Relaxed structures: Ge3N4

In Ge3N4, one Ge atom in 12 (6-fold site) was replaced by Mn, Pt or Au. All runs used one cell of 28 atoms, in which the atoms and the lattice relaxed.

Mn substituting for Ge (6-fold site) in Ge3N4 (I41/amd), 1 in 12, spin-polarized, relaxed in r2SCAN (VASP):
{"group": "P2/m", "cell": {"a": 5.803, "b": 5.818, "c": 8.211, "beta": 90.22}, "sites": [["Ge", "1b", 0, 0.5, 0], ["Ge", "1c", 0, 0, 0.5], ["Ge", "1e", 0.5, 0.5, 0], ["Ge", "2m", 0.2486, 0, 0.8749], ["Ge", "2n", 0.2496, 0.5, 0.6252], ["Ge", "4o", 0.2524, 0.2497, 0.2511], ["Mn", "1g", 0.5, 0, 0.5], ["N", "2m", 0.0183, 0, 0.2586], ["N", "2m", 0.4861, 0, 0.2583], ["N", "2n", 0.017, 0.5, 0.2424], ["N", "2n", 0.4843, 0.5, 0.2417], ["N", "4o", 0.25, 0.2659, 0.0082], ["N", "4o", 0.2508, 0.2341, 0.4927]]}

Mn substituting for Ge (6-fold site) in Ge3N4 (I41/amd), 1 in 12, spin-polarized, relaxed in PBEsol (Quantum ESPRESSO):
{"group": "P2/m", "cell": {"a": 5.803, "b": 5.82, "c": 8.215, "beta": 90.25}, "sites": [["Ge", "1b", 0, 0.5, 0], ["Ge", "1c", 0, 0, 0.5], ["Ge", "1e", 0.5, 0.5, 0], ["Ge", "2m", 0.249, 0, 0.8746], ["Ge", "2n", 0.2498, 0.5, 0.6249], ["Ge", "4o", 0.2526, 0.2496, 0.2514], ["Mn", "1g", 0.5, 0, 0.5], ["N", "2m", 0.0185, 0, 0.2587], ["N", "2m", 0.487, 0, 0.2598], ["N", "2n", 0.017, 0.5, 0.2427], ["N", "2n", 0.4843, 0.5, 0.2417], ["N", "4o", 0.25, 0.2657, 0.0082], ["N", "4o", 0.2525, 0.2331, 0.4932]]}

Pt substituting for Ge (6-fold site) in Ge3N4 (I41/amd), 1 in 12, relaxed in r2SCAN (VASP):
{"group": "P2/m", "cell": {"a": 5.852, "b": 5.836, "c": 8.257, "beta": 90.23}, "sites": [["Ge", "1a", 0, 0, 0], ["Ge", "1f", 0, 0.5, 0.5], ["Ge", "1h", 0.5, 0.5, 0.5], ["Ge", "2m", 0.2499, 0, 0.6239], ["Ge", "2n", 0.2508, 0.5, 0.8735], ["Ge", "4o", 0.2467, 0.2506, 0.2521], ["N", "2m", 0.0134, 0, 0.2431], ["N", "2m", 0.4778, 0, 0.2483], ["N", "2n", 0.0147, 0.5, 0.2597], ["N", "2n", 0.4833, 0.5, 0.2584], ["N", "4o", 0.2424, 0.2376, 0.0108], ["N", "4o", 0.2495, 0.2671, 0.4922], ["Pt", "1d", 0.5, 0, 0]]}

Pt substituting for Ge (6-fold site) in Ge3N4 (I41/amd), 1 in 12, relaxed in PBEsol (Quantum ESPRESSO):
{"group": "P2/m", "cell": {"a": 5.853, "b": 5.837, "c": 8.26, "beta": 90.25}, "sites": [["Ge", "1a", 0, 0, 0], ["Ge", "1f", 0, 0.5, 0.5], ["Ge", "1h", 0.5, 0.5, 0.5], ["Ge", "2m", 0.2499, 0, 0.6243], ["Ge", "2n", 0.2514, 0.5, 0.8737], ["Ge", "4o", 0.2468, 0.2506, 0.252], ["N", "2m", 0.0134, 0, 0.2431], ["N", "2m", 0.4782, 0, 0.2466], ["N", "2n", 0.0147, 0.5, 0.2593], ["N", "2n", 0.4833, 0.5, 0.2585], ["N", "4o", 0.2441, 0.2364, 0.0106], ["N", "4o", 0.2497, 0.267, 0.4922], ["Pt", "1d", 0.5, 0, 0]]}

Au substituting for Ge (6-fold site) in Ge3N4 (I41/amd), 1 in 12, relaxed in r2SCAN (VASP):
{"group": "P2/m", "cell": {"a": 5.869, "b": 5.864, "c": 8.278, "beta": 90.01}, "sites": [["Au", "1d", 0.5, 0, 0], ["Ge", "1a", 0, 0, 0], ["Ge", "1f", 0, 0.5, 0.5], ["Ge", "1h", 0.5, 0.5, 0.5], ["Ge", "2m", 0.2499, 0, 0.622], ["Ge", "2n", 0.2448, 0.5, 0.8733], ["Ge", "4o", 0.2465, 0.2516, 0.2526], ["N", "2m", 0.0139, 0, 0.2431], ["N", "2m", 0.4764, 0, 0.2533], ["N", "2n", 0.016, 0.5, 0.2631], ["N", "2n", 0.4844, 0.5, 0.2576], ["N", "4o", 0.2337, 0.2432, 0.0112], ["N", "4o", 0.2495, 0.2678, 0.4922]]}

Au substituting for Ge (6-fold site) in Ge3N4 (I41/amd), 1 in 12, relaxed in PBEsol (Quantum ESPRESSO):
{"group": "P2/m", "cell": {"a": 5.877, "b": 5.868, "c": 8.278, "beta": 90.03}, "sites": [["Au", "1d", 0.5, 0, 0], ["Ge", "1a", 0, 0, 0], ["Ge", "1f", 0, 0.5, 0.5], ["Ge", "1h", 0.5, 0.5, 0.5], ["Ge", "2m", 0.2489, 0, 0.6229], ["Ge", "2n", 0.2459, 0.5, 0.8729], ["Ge", "4o", 0.2466, 0.2517, 0.2524], ["N", "2m", 0.0146, 0, 0.2429], ["N", "2m", 0.4776, 0, 0.2505], ["N", "2n", 0.0159, 0.5, 0.2628], ["N", "2n", 0.4841, 0.5, 0.2578], ["N", "4o", 0.2354, 0.2423, 0.0106], ["N", "4o", 0.2498, 0.2672, 0.4923]]}
